Relaxed structures: CoPdPt2Ge2Si2

Biaxial strain was applied to CoPdPt2Ge2Si2 in the (001) plane. Positive strain is tensile. The atoms and the rest of the lattice relaxed, so that the only stress is the imposed one.

CoPdPt2Ge2Si2 (I4mm), +0.5% biaxial strain in the (001) plane, relaxed in PBEsol (VASP):
{"group": "I4mm", "cell": {"a": 4.8, "c": 9.873}, "sites": [["Co", "2a", 0, 0, 0.3381], ["Ge", "2a", 0, 0, 0.0882], ["Ge", "2a", 0, 0, 0.5693], ["Pd", "2a", 0, 0, 0.8344], ["Pt", "4b", 0, 0.5, 0.1693], ["Si", "4b", 0, 0.5, 0.4157]]}

CoPdPt2Ge2Si2 (I4mm), +1% biaxial strain in the (001) plane, relaxed in PBEsol (VASP):
{"group": "I4mm", "cell": {"a": 4.824, "c": 9.838}, "sites": [["Co", "2a", 0, 0, 0.3376], ["Ge", "2a", 0, 0, 0.0885], ["Ge", "2a", 0, 0, 0.5695], ["Pd", "2a", 0, 0, 0.8343], ["Pt", "4b", 0, 0.5, 0.1692], ["Si", "4b", 0, 0.5, 0.4158]]}

CoPdPt2Ge2Si2 (I4mm), +1.5% biaxial strain in the (001) plane, relaxed in PBEsol (VASP):
{"group": "I4mm", "cell": {"a": 4.848, "c": 9.805}, "sites": [["Co", "2a", 0, 0, 0.3372], ["Ge", "2a", 0, 0, 0.0888], ["Ge", "2a", 0, 0, 0.5698], ["Pd", "2a", 0, 0, 0.8341], ["Pt", "4b", 0, 0.5, 0.1692], ["Si", "4b", 0, 0.5, 0.4159]]}

CoPdPt2Ge2Si2 (I4mm), +1.5% biaxial strain in the (001) plane, other dimensions held, relaxed in PBEsol (VASP):
{"group": "I4mm", "cell": {"a": 4.848, "c": 9.911}, "sites": [["Co", "2a", 0, 0, 0.3384], ["Ge", "2a", 0, 0, 0.0891], ["Ge", "2a", 0, 0, 0.57], ["Pd", "2a", 0, 0, 0.8348], ["Pt", "4b", 0, 0.5, 0.1687], ["Si", "4b", 0, 0.5, 0.4152]]}
